Relaxed structures: MgCdZnO3

A uniaxial stress strained MgCdZnO3 along [0001]. Positive strain is tensile. Indices refer to the conventional cell of the ordered crystal (P3m1). The atoms and the rest of the lattice relaxed, so that the only stress is the imposed one.

MgCdZnO3 (P3m1), +1.5% uniaxial strain along [0001], relaxed in PBE (VASP):
{"group": "P3m1", "cell": {"a": 3.348, "c": 8.545}, "sites": [["Cd", "1c", "2/3", "1/3", 0.676], ["Mg", "1a", 0, 0, 0.0108], ["O", "1a", 0, 0, 0.2443], ["O", "1b", "1/3", "2/3", 0.5559], ["O", "1c", "2/3", "1/3", 0.9387], ["Zn", "1b", "1/3", "2/3", 0.3243]]}

MgCdZnO3 (P3m1), +3% uniaxial strain along [0001], relaxed in PBE (VASP):
{"group": "P3m1", "cell": {"a": 3.334, "c": 8.671}, "sites": [["Cd", "1c", "2/3", "1/3", 0.677], ["Mg", "1a", 0, 0, 0.0116], ["O", "1a", 0, 0, 0.2432], ["O", "1b", "1/3", "2/3", 0.5551], ["O", "1c", "2/3", "1/3", 0.9376], ["Zn", "1b", "1/3", "2/3", 0.3256]]}

MgCdZnO3 (P3m1), +4.5% uniaxial strain along [0001], relaxed in PBE (VASP):
{"group": "P3m1", "cell": {"a": 3.321, "c": 8.797}, "sites": [["Cd", "1c", "2/3", "1/3", 0.6779], ["Mg", "1a", 0, 0, 0.0122], ["O", "1a", 0, 0, 0.2422], ["O", "1b", "1/3", "2/3", 0.5543], ["O", "1c", "2/3", "1/3", 0.9366], ["Zn", "1b", "1/3", "2/3", 0.3268]]}

MgCdZnO3 (P3m1), +4.5% uniaxial strain along [0001], other dimensions held, relaxed in PBE (VASP):
{"group": "P3m1", "cell": {"a": 3.363, "c": 8.797}, "sites": [["Cd", "1c", "2/3", "1/3", 0.6761], ["Mg", "1a", 0, 0, 0.0117], ["O", "1a", 0, 0, 0.2434], ["O", "1b", "1/3", "2/3", 0.5554], ["O", "1c", "2/3", "1/3", 0.937], ["Zn", "1b", "1/3", "2/3", 0.3264]]}
